Relaxed structures: Mo3VSe7Te

In Mo3VSe7Te, one Se atom in 28 (site 3 of 5) was replaced by As or I. All runs used one cell of 48 atoms, in which the atoms and the lattice relaxed.

Mo3VSe7Te (Cm), relaxed in HSE06+D3(BJ):
{"group": "Cm", "cell": {"a": 11.362, "b": 6.554, "c": 6.384, "beta": 107.0}, "sites": [["Mo", "2a", 0.1683, 0, 0.0031], ["Mo", "4b", 0.4186, 0.243, 0.0036], ["Se", "2a", 0.289, 0, 0.7337], ["Se", "2a", 0.3718, 0.5, 0.2558], ["Se", "2a", 0.3777, 0, 0.2743], ["Se", "4b", 0.0422, 0.2541, 0.7392], ["Se", "4b", 0.1288, 0.254, 0.2651], ["Te", "2a", 0.2833, 0.5, 0.7104], ["V", "2a", 0.1634, 0.5, 0.0028]]}

As substituting for Se (site 3 of 5) in Mo3VSe7Te (Cm), 1 in 28, relaxed in r2SCAN+D3(BJ):
48
Lattice="-1.9157 6.6897 6.3851 -1.9157 -6.6897 6.3851 11.6096 0 0.0337" pbc="T T T"
Mo 1.948 0 0.025
V 7.708 0 0.047
Se 0.985 -1.687 1.635
Se 6.786 -1.649 1.643
Se 9.635 0 1.603
Se 6.786 1.649 1.643
Se 0.985 1.687 1.635
Se 3.847 0 1.694
Te 1.934 -3.324 4.615
Te 7.737 0 4.626
Te 1.934 3.324 4.615
As 1.931 0 4.727
Se -0.929 -4.994 4.792
Se 7.763 -3.347 4.791
Se -0.924 -1.696 4.793
Se 4.883 -1.642 4.803
Se 4.883 1.642 4.803
Se -0.924 1.696 4.793
Se 7.763 3.347 4.791
Se -0.929 4.994 4.792
Mo 2.934 -5.068 6.42
Mo 8.743 -4.982 6.443
V -0.037 -3.351 6.412
Mo 5.834 -3.339 6.428
Mo 8.744 -1.718 6.442
Mo 2.955 -1.593 6.42
Mo 0.035 0 6.409
V 5.764 0 6.43
Mo 2.955 1.593 6.42
Mo 8.744 1.718 6.442
Mo 5.834 3.339 6.428
V -0.037 3.351 6.412
Mo 8.743 4.982 6.443
Mo 2.934 5.068 6.42
Se 1.916 -3.337 7.945
Se 1.916 3.337 7.945
Se -0.935 -1.702 8.018
Se 4.879 -1.651 8.042
Se 7.713 0 7.975
Se -0.935 1.702 8.018
Se 4.879 1.651 8.042
Se 7.747 -3.348 8.091
Se 1.937 0 8.077
Se 7.747 3.348 8.091
Te 5.826 0 11.004
Se 0.034 0 11.148
Se 2.964 -1.646 11.2
Se 2.964 1.646 11.2

As substituting for Se (site 3 of 5) in Mo3VSe7Te (Cm), 1 in 28, relaxed in rVV10:
48
Lattice="-1.9468 6.8046 6.4524 -1.9468 -6.8046 6.4524 11.8088 0 0.0373" pbc="T T T"
Mo 1.979 0 0.023
V 7.837 0 0.05
Se 9.801 0 1.632
Se 1.001 -1.716 1.664
Se 6.901 -1.678 1.677
Se 3.912 0 1.726
Se 1.001 1.716 1.664
Se 6.901 1.678 1.677
Te 1.971 -3.384 4.65
Te 7.875 0 4.664
Te 1.971 3.384 4.65
Se -0.943 -5.078 4.829
Se 7.897 -3.404 4.829
Se -0.937 -1.724 4.832
Se 4.966 -1.67 4.845
As 1.972 0 4.759
Se -0.937 1.724 4.832
Se 4.966 1.67 4.845
Se 7.897 3.404 4.829
Se -0.943 5.078 4.829
Mo 2.987 -5.154 6.49
Mo 8.894 -5.063 6.513
V -0.033 -3.407 6.48
Mo 5.935 -3.397 6.497
Mo 8.896 -1.749 6.512
Mo 3.002 -1.624 6.49
Mo 0.04 0 6.477
V 5.869 0 6.5
Mo 3.002 1.624 6.49
Mo 8.896 1.749 6.512
V -0.033 3.407 6.48
Mo 5.935 3.397 6.497
Mo 8.894 5.063 6.513
Mo 2.987 5.154 6.49
Se 1.95 -3.396 8.046
Se 1.95 3.396 8.046
Se -0.95 -1.73 8.116
Se 4.962 -1.679 8.14
Se 7.85 0 8.073
Se -0.95 1.73 8.116
Se 4.962 1.679 8.14
Se 7.881 -3.405 8.195
Se 1.974 0 8.179
Se 7.881 3.405 8.195
Te 5.931 0 11.111
Se 3.018 -1.674 11.307
Se 0.04 0 11.255
Se 3.018 1.674 11.307

As substituting for Se (site 3 of 5) in Mo3VSe7Te (Cm), 1 in 28, relaxed in HSE06+D3(BJ):
48
Lattice="-1.8737 6.5442 6.0832 -1.8737 -6.5442 6.0832 11.3637 0 0.0347" pbc="T T T"
Mo 1.923 0 0.023
V 7.558 0 0.047
Se 0.969 -1.644 1.635
Se 6.647 -1.61 1.632
Se 9.43 0 1.613
Se 0.969 1.644 1.635
Se 6.647 1.61 1.632
Se 3.763 0 1.705
Te 1.89 -3.249 4.352
As 1.872 0 4.4
Te 7.56 0 4.354
Te 1.89 3.249 4.352
Se 7.605 -3.276 4.493
Se -0.91 -1.663 4.49
Se 4.787 -1.607 4.486
Se 4.787 1.607 4.486
Se -0.91 1.663 4.49
Se 7.605 3.276 4.493
Mo 2.868 -4.973 6.12
Mo 8.56 -4.879 6.145
V -0.051 -3.283 6.106
Mo 5.716 -3.256 6.123
Mo 8.556 -1.683 6.142
Mo 2.927 -1.532 6.116
Mo 0.039 0 6.098
V 5.601 0 6.123
Mo 2.927 1.532 6.116
Mo 8.556 1.683 6.142
V -0.051 3.283 6.106
Mo 5.716 3.256 6.123
Mo 8.56 4.879 6.145
Mo 2.868 4.973 6.12
Se 1.876 -3.255 7.633
Se 1.876 3.255 7.633
Se -0.914 -1.669 7.709
Se 4.78 -1.618 7.743
Se 7.533 0 7.669
Se 4.78 1.618 7.743
Se -0.914 1.669 7.709
Se 7.589 -3.278 7.787
Se 1.895 0 7.765
Se 7.589 3.278 7.787
Te 5.704 0 10.426
Se 0.041 0 10.537
Se -2.781 -1.655 10.575
Se 2.907 -1.605 10.603
Se 2.907 1.605 10.603
Se -2.781 1.655 10.575

I substituting for Se (site 3 of 5) in Mo3VSe7Te (Cm), 1 in 28, relaxed in r2SCAN+D3(BJ):
48
Lattice="-1.9266 6.71 6.4751 -1.9266 -6.71 6.4751 11.6178 0 0.0165" pbc="T T T"
Mo 1.952 0 0.034
V 7.716 0 0.051
Se 9.651 0 1.599
Se 6.799 -1.653 1.653
Se 3.88 0 1.684
Se 6.799 1.653 1.653
I 1.939 0 4.617
Te 1.923 -3.411 4.675
Te 7.723 0 4.7
Te 1.923 3.411 4.675
Se 4.879 -5.07 4.905
Se -0.936 -5.008 4.9
Se 7.749 -3.364 4.875
Se -0.977 -1.729 4.883
Se 4.903 -1.673 4.893
Se -0.977 1.729 4.883
Se 4.903 1.673 4.893
Se 7.749 3.364 4.875
Se -0.936 5.008 4.9
Se 4.879 5.07 4.905
Mo 2.936 -5.072 6.516
Mo 8.734 -4.994 6.524
Mo 5.832 -3.363 6.517
V -0.015 -3.342 6.505
Mo 2.953 -1.69 6.486
Mo 8.723 -1.724 6.521
Mo -0.047 0 6.48
V 5.766 0 6.515
Mo 2.953 1.69 6.486
Mo 8.723 1.724 6.521
V -0.015 3.342 6.505
Mo 5.832 3.363 6.517
Mo 8.734 4.994 6.524
Mo 2.936 5.072 6.516
Se -0.938 -4.995 8.101
Se 1.917 -3.352 8.062
Se -0.95 -1.692 8.109
Se 4.857 -1.661 8.119
Se 1.931 0 8.074
Se 7.705 0 8.065
Se -0.95 1.692 8.109
Se 4.857 1.661 8.119
Se 1.917 3.352 8.062
Se -0.938 4.995 8.101
Se 7.74 -3.357 8.179
Se 7.74 3.357 8.179
Te 5.809 0 11.176
Se 0.026 0 11.345

I substituting for Se (site 3 of 5) in Mo3VSe7Te (Cm), 1 in 28, relaxed in rVV10:
48
Lattice="-1.9609 6.8258 6.5393 -1.9609 -6.8258 6.5393 11.8147 0 0.0137" pbc="T T T"
Mo 1.984 0 0.029
V 7.847 0 0.048
Se 9.816 0 1.625
Se 6.915 -1.681 1.68
Se 3.946 0 1.712
Se 6.915 1.681 1.68
Te 1.957 -3.468 4.708
I 1.97 0 4.654
Te 7.853 0 4.731
Te 1.957 3.468 4.708
Se -0.955 -5.093 4.931
Se 7.878 -3.421 4.904
Se -0.997 -1.758 4.917
Se 4.983 -1.701 4.927
Se 4.983 1.701 4.927
Se -0.997 1.758 4.917
Se 7.878 3.421 4.904
Se -0.955 5.093 4.931
Mo -0.053 0 6.546
Mo 2.984 -5.161 6.578
Mo 8.88 -5.08 6.584
V -0.017 -3.398 6.569
Mo 5.928 -3.421 6.578
Mo 8.868 -1.754 6.584
Mo 3.003 -1.721 6.555
V 5.863 0 6.58
Mo 3.003 1.721 6.555
Mo 8.868 1.754 6.584
V -0.017 3.398 6.569
Mo 5.928 3.421 6.578
Mo 8.88 5.08 6.584
Mo 2.984 5.161 6.578
Se -0.956 -5.082 8.191
Se 1.949 -3.412 8.156
Se -0.968 -1.722 8.204
Se 4.94 -1.691 8.214
Se 1.962 0 8.173
Se 7.836 0 8.157
Se -0.968 1.722 8.204
Se 4.94 1.691 8.214
Se 1.949 3.412 8.156
Se -0.956 5.082 8.191
Se 7.87 -3.416 8.273
Se 7.87 3.416 8.273
Te 5.908 0 11.269
Se 0.024 0 11.438
Se 2.999 -1.668 11.475
Se 2.999 1.668 11.475

I substituting for Se (site 3 of 5) in Mo3VSe7Te (Cm), 1 in 28, relaxed in HSE06+D3(BJ):
48
Lattice="-1.8871 6.5727 6.1482 -1.8871 -6.5727 6.1482 11.3767 0 0.0149" pbc="T T T"
Mo 1.917 0 0.026
V 7.555 0 0.038
Se 0.968 -1.685 1.605
Se 6.661 -1.614 1.637
Se 9.444 0 1.589
Se 6.661 1.614 1.637
Se 0.968 1.685 1.605
Se 3.806 0 1.672
I 1.895 0 4.34
Te 1.881 -3.332 4.374
Te 7.559 0 4.399
Te 1.881 3.332 4.374
Se 7.586 -3.292 4.541
Se 7.586 3.292 4.541
Se -0.952 -1.69 4.558
Se 4.796 -1.634 4.568
Se 4.796 1.634 4.568
Se -0.952 1.69 4.558
Mo 2.872 -4.969 6.184
Mo 8.548 -4.888 6.189
V -0.015 -3.271 6.17
Mo 5.715 -3.292 6.186
Mo 2.889 -1.651 6.175
Mo 8.543 -1.694 6.193
Mo -0.042 0 6.167
V 5.644 0 6.184
Mo 2.889 1.651 6.175
Mo 8.543 1.694 6.193
V -0.015 3.271 6.17
Mo 5.715 3.292 6.186
Mo 8.548 4.888 6.189
Mo 2.872 4.969 6.184
Se 1.87 -3.288 7.734
Se 7.542 0 7.732
Se 1.87 3.288 7.734
Se 7.58 -3.29 7.846
Se -0.93 -1.666 7.776
Se 4.766 -1.624 7.786
Se 1.892 0 7.77
Se 4.766 1.624 7.786
Se -0.93 1.666 7.776
Se 7.58 3.29 7.846
Te 5.684 0 10.539
Se -2.804 -1.671 10.718
Se 2.89 -1.609 10.722
Se 0.026 0 10.684
Se 2.89 1.609 10.722
Se -2.804 1.671 10.718
